Computed properties of Mg2Rh2Zn (P4/mbm)

The starting structure is a calculated one from the Open Quantum Materials Database.

Method
The geometry is from r2SCAN (our DFT code, 500 eV cutoff) under symmetry constraints. Single-point runs followed with the hybrid HSE06 (our DFT code). Values from PBEsol (our DFT code) follow a separate relaxation.

Computing times, on virtual CPUs of a shared AMD EPYC server
Method | k-points | One run
r2SCAN (our DFT code) | 5×5×8 | 45 s on 1 CPU
r2SCAN (VASP) | 5×5×8 | not given
PBEsol (our DFT code) | 5×5×8 | 25 s on 1 CPU
r2SCAN+D3(BJ)-ATM (our DFT code) | 5×5×8 | 38 s on 1 CPU
HSE06 (our DFT code) | 5×5×8 | 44 s on 6 CPUs
HSE12s (our DFT code) | 5×5×8 | 45 s on 6 CPUs
One run is the wall time to compute the 10-atom cell from scratch, at fixed geometry with those k-points, plus any analysis of its bands, orbitals and charges, which differs between methods.

HSE06 tends to make a metal's bands too wide and its moments too large, so a GGA is often nearer to measurement. The density of states is a broadened average over interpolated bands, and can be 20% or more from the value at the Fermi level itself.

Structure
The crystal is tetragonal (P4/mbm). Its primitive cell in POSCAR format:
Mg2Rh2Zn
1.0
6.4876 0 0
0 6.4876 0
0 0 3.8091
Mg Zn Rh
4 2 4
Direct
0.1623 0.6623 0
0.8377 0.3377 0
0.3377 0.1623 0
0.6623 0.8377 0
0 0 0.5
0.5 0.5 0.5
0.3577 0.8577 0.5
0.6423 0.1423 0.5
0.1423 0.3577 0.5
0.8577 0.6423 0.5

Properties
Property | Method and value
Formation energy (eV/atom) | r2SCAN gives −0.439, PBEsol gives −0.368
Volume per atom (Å³) | r2SCAN gives 16.03, PBEsol gives 15.93
Bulk modulus (GPa) | PBEsol gives 110
Density of states at E_F (states/eV per atom) | r2SCAN gives 0.59, HSE06 gives 0.30, PBEsol gives 0.64
Shear modulus (GPa) | PBEsol gives 42
Debye temperature from elasticity (K) | PBEsol gives 334

It has no band gap in r2SCAN, and the states at the Fermi level are mainly Rh d. It has none in HSE06 or HSE12s either. With 6×6×11 k-points in place of 5×5×8, r2SCAN gives a density of states at E_F of 0.52 states/eV per atom.

Stability
At 0 K, PBEsol finds no imaginary vibration at the zone centre.